Relaxed structures: BaVN3

Hydrostatic pressure was applied to BaVN3. The atoms and the lattice relaxed at each pressure.

BaVN3 (Cmcm), relaxed in r2SCAN (our DFT code):
{"group": "Cmcm", "cell": {"a": 4.229, "b": 12.785, "c": 5.774}, "sites": [["Ba", "4c", 0, 0.3631, 0.75], ["N", "4a", 0, 0, 0], ["N", "8g", 0.1569, 0.3289, 0.25], ["V", "4c", 0, 0.0862, 0.75]]}

BaVN3 (Cmcm), relaxed in N12 (VASP):
{"group": "Cmcm", "cell": {"a": 4.227, "b": 12.617, "c": 5.736}, "sites": [["Ba", "4c", 0, 0.3656, 0.75], ["N", "4a", 0, 0, 0], ["N", "8g", 0.1528, 0.3282, 0.25], ["V", "4c", 0, 0.0873, 0.75]]}

BaVN3 (Cmcm), relaxed in r2SCAN+SOC (our DFT code):
{"group": "Cmcm", "cell": {"a": 4.228, "b": 12.787, "c": 5.774}, "sites": [["Ba", "4c", 0, 0.363, 0.75], ["N", "4a", 0, 0, 0], ["N", "8g", 0.157, 0.3289, 0.25], ["V", "4c", 0, 0.0862, 0.75]]}

BaVN3 (Cmcm), relaxed in HSE06 (our DFT code):
{"group": "Cmcm", "cell": {"a": 4.2, "b": 12.769, "c": 5.751}, "sites": [["Ba", "4c", 0, 0.3613, 0.75], ["N", "4a", 0, 0, 0], ["N", "8g", 0.1583, 0.3306, 0.25], ["V", "4c", 0, 0.0856, 0.75]]}

BaVN3 (Cmcm), relaxed in BLYP (SIESTA):
{"group": "Cmcm", "cell": {"a": 4.33, "b": 13.111, "c": 5.916}, "sites": [["Ba", "4c", 0, 0.3607, 0.75], ["N", "4a", 0, 0, 0], ["N", "8g", 0.1596, 0.3301, 0.25], ["V", "4c", 0, 0.0846, 0.75]]}

BaVN3 (Cmcm), at 4 GPa, relaxed in r2SCAN (our DFT code):
{"group": "Cmcm", "cell": {"a": 4.198, "b": 12.551, "c": 5.7}, "sites": [["Ba", "4c", 0, 0.366, 0.75], ["N", "4a", 0, 0, 0], ["N", "8g", 0.1574, 0.3256, 0.25], ["V", "4c", 0, 0.0883, 0.75]]}

BaVN3 (Cmcm), at 4 GPa, relaxed in PBEsol (our DFT code):
{"group": "Cmcm", "cell": {"a": 4.212, "b": 12.347, "c": 5.636}, "sites": [["Ba", "4c", 0, 0.3695, 0.75], ["N", "4a", 0, 0, 0], ["N", "8g", 0.155, 0.3235, 0.25], ["V", "4c", 0, 0.0906, 0.75]]}

BaVN3 (Cmcm), at 4 GPa, relaxed in N12 (VASP):
{"group": "Cmcm", "cell": {"a": 4.196, "b": 12.376, "c": 5.657}, "sites": [["Ba", "4c", 0, 0.3685, 0.75], ["N", "4a", 0, 0, 0], ["N", "8g", 0.1534, 0.3246, 0.25], ["V", "4c", 0, 0.0896, 0.75]]}

BaVN3 (Cmcm), at 4 GPa, relaxed in r2SCAN+SOC (our DFT code):
{"group": "Cmcm", "cell": {"a": 4.196, "b": 12.555, "c": 5.701}, "sites": [["Ba", "4c", 0, 0.3659, 0.75], ["N", "4a", 0, 0, 0], ["N", "8g", 0.1575, 0.3256, 0.25], ["V", "4c", 0, 0.0883, 0.75]]}

BaVN3 (Cmcm), at 4 GPa, relaxed in HSE06 (our DFT code):
{"group": "Cmcm", "cell": {"a": 4.169, "b": 12.541, "c": 5.682}, "sites": [["Ba", "4c", 0, 0.3641, 0.75], ["N", "4a", 0, 0, 0], ["N", "8g", 0.1588, 0.3273, 0.25], ["V", "4c", 0, 0.0877, 0.75]]}

BaVN3 (Cmcm), at 4 GPa, relaxed in BLYP (SIESTA):
{"group": "Cmcm", "cell": {"a": 4.288, "b": 12.846, "c": 5.834}, "sites": [["Ba", "4c", 0, 0.3638, 0.75], ["N", "4a", 0, 0, 0], ["N", "8g", 0.1602, 0.3263, 0.25], ["V", "4c", 0, 0.0869, 0.75]]}

BaVN3 (Cmcm), at 8 GPa, relaxed in r2SCAN (our DFT code):
{"group": "Cmcm", "cell": {"a": 4.174, "b": 12.35, "c": 5.632}, "sites": [["Ba", "4c", 0, 0.3688, 0.75], ["N", "4a", 0, 0, 0], ["N", "8g", 0.1576, 0.3227, 0.25], ["V", "4c", 0, 0.0902, 0.75]]}

BaVN3 (Cmcm), at 8 GPa, relaxed in PBEsol (our DFT code):
{"group": "Cmcm", "cell": {"a": 4.192, "b": 12.14, "c": 5.561}, "sites": [["Ba", "4c", 0, 0.3725, 0.75], ["N", "4a", 0, 0, 0], ["N", "8g", 0.1552, 0.3204, 0.25], ["V", "4c", 0, 0.0928, 0.75]]}

BaVN3 (Cmcm), at 8 GPa, relaxed in N12 (VASP):
{"group": "Cmcm", "cell": {"a": 4.172, "b": 12.175, "c": 5.584}, "sites": [["Ba", "4c", 0, 0.3713, 0.75], ["N", "4a", 0, 0, 0], ["N", "8g", 0.1537, 0.3216, 0.25], ["V", "4c", 0, 0.0917, 0.75]]}

BaVN3 (Cmcm), at 8 GPa, relaxed in r2SCAN+SOC (our DFT code):
{"group": "Cmcm", "cell": {"a": 4.173, "b": 12.352, "c": 5.632}, "sites": [["Ba", "4c", 0, 0.3687, 0.75], ["N", "4a", 0, 0, 0], ["N", "8g", 0.1577, 0.3227, 0.25], ["V", "4c", 0, 0.0902, 0.75]]}

BaVN3 (Cmcm), at 8 GPa, relaxed in HSE06 (our DFT code):
{"group": "Cmcm", "cell": {"a": 4.144, "b": 12.349, "c": 5.618}, "sites": [["Ba", "4c", 0, 0.3667, 0.75], ["N", "4a", 0, 0, 0], ["N", "8g", 0.1592, 0.3244, 0.25], ["V", "4c", 0, 0.0895, 0.75]]}

BaVN3 (Cmcm), at 8 GPa, relaxed in BLYP (SIESTA):
{"group": "Cmcm", "cell": {"a": 4.259, "b": 12.618, "c": 5.759}, "sites": [["Ba", "4c", 0, 0.3668, 0.75], ["N", "4a", 0, 0, 0], ["N", "8g", 0.1605, 0.3232, 0.25], ["V", "4c", 0, 0.089, 0.75]]}

BaVN3 (Cmcm), at 16 GPa, relaxed in r2SCAN (our DFT code):
{"group": "Cmcm", "cell": {"a": 4.144, "b": 12.003, "c": 5.506}, "sites": [["Ba", "4c", 0, 0.374, 0.75], ["N", "4a", 0, 0, 0], ["N", "8g", 0.1576, 0.3176, 0.25], ["V", "4c", 0, 0.0939, 0.75]]}

BaVN3 (Cmcm), at 16 GPa, relaxed in PBEsol (our DFT code):
{"group": "Cmcm", "cell": {"a": 4.174, "b": 11.77, "c": 5.422}, "sites": [["Ba", "4c", 0, 0.3785, 0.75], ["N", "4a", 0, 0, 0], ["N", "8g", 0.1547, 0.3152, 0.25], ["V", "4c", 0, 0.0971, 0.75]]}

BaVN3 (Cmcm), at 16 GPa, relaxed in N12 (VASP):
{"group": "Cmcm", "cell": {"a": 4.148, "b": 11.808, "c": 5.449}, "sites": [["Ba", "4c", 0, 0.377, 0.75], ["N", "4a", 0, 0, 0], ["N", "8g", 0.1535, 0.3163, 0.25], ["V", "4c", 0, 0.0959, 0.75]]}

BaVN3 (Cmcm), at 16 GPa, relaxed in r2SCAN+SOC (our DFT code):
{"group": "Cmcm", "cell": {"a": 4.144, "b": 12.004, "c": 5.506}, "sites": [["Ba", "4c", 0, 0.374, 0.75], ["N", "4a", 0, 0, 0], ["N", "8g", 0.1576, 0.3177, 0.25], ["V", "4c", 0, 0.0939, 0.75]]}

BaVN3 (Cmcm), at 16 GPa, relaxed in HSE06 (our DFT code):
{"group": "Cmcm", "cell": {"a": 4.108, "b": 12.023, "c": 5.5}, "sites": [["Ba", "4c", 0, 0.3716, 0.75], ["N", "4a", 0, 0, 0], ["N", "8g", 0.1595, 0.3194, 0.25], ["V", "4c", 0, 0.0928, 0.75]]}

BaVN3 (Cmcm), at 16 GPa, relaxed in BLYP (SIESTA):
{"group": "Cmcm", "cell": {"a": 4.215, "b": 12.243, "c": 5.621}, "sites": [["Ba", "4c", 0, 0.3724, 0.75], ["N", "4a", 0, 0, 0], ["N", "8g", 0.1607, 0.3177, 0.25], ["V", "4c", 0, 0.0928, 0.75]]}
